Trigonal ZnHg7Se4Te4 from first principles

This crystal was modelled from Zn2SeTe (Cm; itself made from CdTe by substitution) by replacing 87.5% of the Zn by Hg in an ordered pattern.

Method
VASP relaxed the cell in r2SCAN, with PBE PAW potentials (Zn, Se, Te, Hg), a 450 eV cutoff, Gaussian smearing of 0.02 eV. That geometry also served for the hybrid B1WC (VASP). A copy was also relaxed with PBEsol (VASP) and the machine-learned potential PET-OMAD-S+D3(BJ).

Computing times, on virtual CPUs of a shared Intel Xeon server
Method | k-points | One run
r2SCAN (VASP) | 4×3×3 | 3.7 min on 8 CPUs
PBEsol (VASP) | 4×3×3 | 2.9 min on 2 CPUs
MS1 (VASP) | 4×3×3 | 3.3 min on 6 CPUs
B1WC (VASP) | 2×2×2 | 9.1 min on 16 CPUs
HSE06 (VASP) | 2×2×2 | 2.3 min on 16 CPUs
PET-OMAD-S+D3(BJ) | n/a | under 1 s on 1 CPU
One run is the wall time to compute the 16-atom cell from scratch, at fixed geometry with those k-points, plus any analysis of its bands, orbitals and charges, which differs between methods.

Spin-orbit coupling is left out of the properties listed below, though the crystal holds Hg and Te. B1WC is a global hybrid on the Wu-Cohen GGA, made for ferroelectric oxides. A review of the runs doubts the band gap from B1WC (VASP), as the run may have ended in a false, metastable or unconverged electronic or spin state. A review of the runs doubts the band gap from B1WC (VASP), as the k-mesh, or the interpolation on it, may be too coarse.

Structure
Trigonal, P3m1 (No. 156), with a = 8.925 Å, c = 7.346 Å
Hg 3d (0.5079, 0.0158, 0.024), 1a (0, 0, 0.989), 3d (0.1632, 0.3265, 0.492)
Zn 1c (2/3, 1/3, 0.473)
Se 3d (0.5094, 0.0188, 0.385), 1a (0, 0, 0.363)
Te 3d (0.1712, 0.3424, 0.876), 1c (2/3, 1/3, 0.842)

Zn has 3 Se at 2.52 and 1 Te at 2.71 Å.

Properties
Method | Band gap (eV) | Formation energy (eV/atom) | Volume per atom (Å³)
r2SCAN | 0.00 | −0.246 | 31.67
PBEsol | 0.00 | −0.185 | 30.89
PET-OMAD-S+D3(BJ) | n/a | −0.109 | 29.64
B1WC | 0.34 | n/a | n/a

It has no band gap in r2SCAN.

Stability
At 0 K, PET-OMAD-S+D3(BJ) finds a vibration that is very soft or unstable. Its r2SCAN energy of mixing from Zn2SeTe and Hg2SeTe in the P3m1 structure is +9 meV/atom.